Pb3ZnSeTe3 (Amm2)

Pb3ZnSeTe3 was modelled from Pb3HgSeTe3 (Amm2; itself made from PbTe by substitution) by replacing Hg by Zn.

How was it computed?
Our DFT code relaxed the cell in HSE06, with our DFT code's soft PAW datasets, plane waves to 420 eV, Gaussian smearing of 0.02 eV, and energies, forces and stresses corrected to twice the k-points along each axis by r2SCAN's change. A copy was also relaxed with r2SCAN (our DFT code) and r2SCAN+SOC (our DFT code).

Computing times, on virtual CPUs of a shared AMD EPYC server
Method | k-points | One run
HSE06 (our DFT code) | 4×2×2 | 84 s on 1 CPU
r2SCAN (our DFT code) | 6×4×4 | 1.7 min on 1 CPU
r2SCAN+SOC (our DFT code) | 6×4×4 | 2.5 min on 2 CPUs
One run is the wall time to compute the 8-atom cell from scratch, at fixed geometry with those k-points, plus any analysis of its bands, orbitals and charges, which differs between methods. Semilocal runs correct the energies, forces and stresses of HSE06 (our DFT code) for a coarse k-mesh, and a single run's time leaves them out.

The HSE06 k-mesh is coarse, which can put its gap about 0.05 eV off.

Where are the atoms?
The crystal is orthorhombic (Amm2). Its primitive cell in extended XYZ format, in Å:
8
Lattice="4.4622 0 0 0 6.0371 4.9041 0 -6.0371 4.9041" pbc="T T T"
Se 0 0 4.319
Te 0 0 9.673
Te 2.231 2.588 7.175
Te 2.231 -2.588 7.175
Zn 2.231 0 8.158
Pb 0 -2.819 5.016
Pb 2.231 0 2.512
Pb 0 2.819 5.016

Zn has 4 Te at 2.70 to 2.77 Å.

What does the calculation predict?
Method | Band gap (eV) | Formation energy (eV/atom) | Volume per atom (Å³) | Harmonic-mean electron mass (m_e)
HSE06 | 1.19 | −0.459 | 33.03 | n/a
r2SCAN | 1.00 | −0.482 | 33.12 | 0.233
r2SCAN+SOC | 0.59 | −0.413 | 33.25 | n/a

In HSE06 the gap is direct. The tight-binding model GFN1-xTB disagrees on the volume per atom, giving 28.69 Å³. HLE16 in the program VASP disagrees on the band gap, giving 1.61 eV.

What is known of its stability?
At 0 K, HSE06 finds no imaginary vibration at the zone centre.